Computed properties of Cd2VAsO7 (C2/m)

Cd2VAsO7 was built from Cd2VAsO7 (Cm; itself made from Mn2V2O7 by substitution) by rearranging the V and As atoms into a pattern of space group C2/m.

How was it computed?
Structure relaxed by LDA in the program Quantum ESPRESSO. Also run on that structure: the hybrid PBE0 (VASP) and PBEsol+U (VASP; U = 3.1 eV on V d).

Computing times, on virtual CPUs of a shared server
Method | k-points | One run
LDA (Quantum ESPRESSO) | 3×3×3 | 3 min on 6 CPUs
PBEsol+U (VASP) | 3×3×3 | not given
r2SCAN (VASP) | 3×3×3 | not given
PBE0 (VASP) | 2×2×2 | not given
One run is the wall time to compute the 22-atom cell from scratch, at fixed geometry with those k-points, plus any analysis of its bands, orbitals and charges, which differs between methods.

In LDA, the valence edge lies off the points of symmetry and was only roughly located, which at times puts the hole mass 10% or more off.

Where are the atoms?
data_Cd2VAsO7
_symmetry_space_group_name_H-M 'C2/m'
_symmetry_Int_Tables_number 12
_cell_length_a 10.781
_cell_length_b 8.909
_cell_length_c 6.897
_cell_angle_alpha 90
_cell_angle_beta 116.7
_cell_angle_gamma 90
loop_
_atom_site_label
_atom_site_fract_x
_atom_site_fract_y
_atom_site_fract_z
O1 0.2529 0 0.2435
O2 0.6404 0 0.0471
O3 0.1435 0 0.534
O4 0.1092 0.3427 0.372
O5 0.3874 0.3402 0.131
V1 0.2967 0 0.5217
As1 0.7933 0 0.0324
Cd1 0 0.3004 0
Cd2 0 0.1942 0.5

What is known of its stability?
At 0 K, the machine-learned potential SevenNet-0 finds no imaginary vibration at the zone centre.

What does the calculation predict?
Property | Method and value
Band gap (eV) | LDA gives 2.66, PBE0 gives 5.08, PBEsol+U gives 2.78
Formation energy (eV/atom) | LDA gives −1.819
Volume per atom (Å³) | LDA gives 13.45
Harmonic-mean electron mass (m_e) | LDA gives 1.861, PBEsol+U gives 0.874
Harmonic-mean hole mass (m_e) | LDA gives 1.99, PBEsol+U gives 2.03

In LDA the gap is indirect; the valence edge is mainly O p; the conduction edge is mainly V d. The machine-learned potential SevenNet-0 disagrees on the volume per atom, giving 14.70 Å³.